Relaxed structures: CuCr2Se4

In CuCr2Se4, one Cu atom in 4 was replaced by Al, Zn or Ag. All runs used one cell of 28 atoms, in which the atoms and the lattice relaxed.

Zn substituting for Cu in CuCr2Se4 (I41/amd), 1 in 4, spin-polarized, relaxed in PBEsol (Quantum ESPRESSO):
{"group": "P-4m2", "cell": {"a": 7.258, "c": 10.26}, "sites": [["Cr", "4j", 0, 0.2499, 0.6221], ["Cr", "4k", 0.2548, 0.5, 0.8745], ["Cu", "1c", 0.5, 0.5, 0.5], ["Cu", "2g", 0, 0.5, 0.2502], ["Se", "4j", 0, 0.2352, 0.382], ["Se", "4j", 0, 0.2703, 0.8642], ["Se", "4k", 0.235, 0.5, 0.6316], ["Se", "4k", 0.2643, 0.5, 0.1177], ["Zn", "1a", 0, 0, 0]]}

Ag substituting for Cu in CuCr2Se4 (I41/amd), 1 in 4, spin-polarized, relaxed in PBEsol (Quantum ESPRESSO):
{"group": "P-4m2", "cell": {"a": 7.269, "c": 10.296}, "sites": [["Ag", "1a", 0, 0, 0], ["Cr", "4j", 0, 0.2516, 0.6204], ["Cr", "4k", 0.256, 0.5, 0.8723], ["Cu", "1c", 0.5, 0.5, 0.5], ["Cu", "2g", 0, 0.5, 0.2494], ["Se", "4j", 0, 0.2338, 0.3802], ["Se", "4j", 0, 0.2776, 0.8586], ["Se", "4k", 0.236, 0.5, 0.6299], ["Se", "4k", 0.2622, 0.5, 0.1155]]}
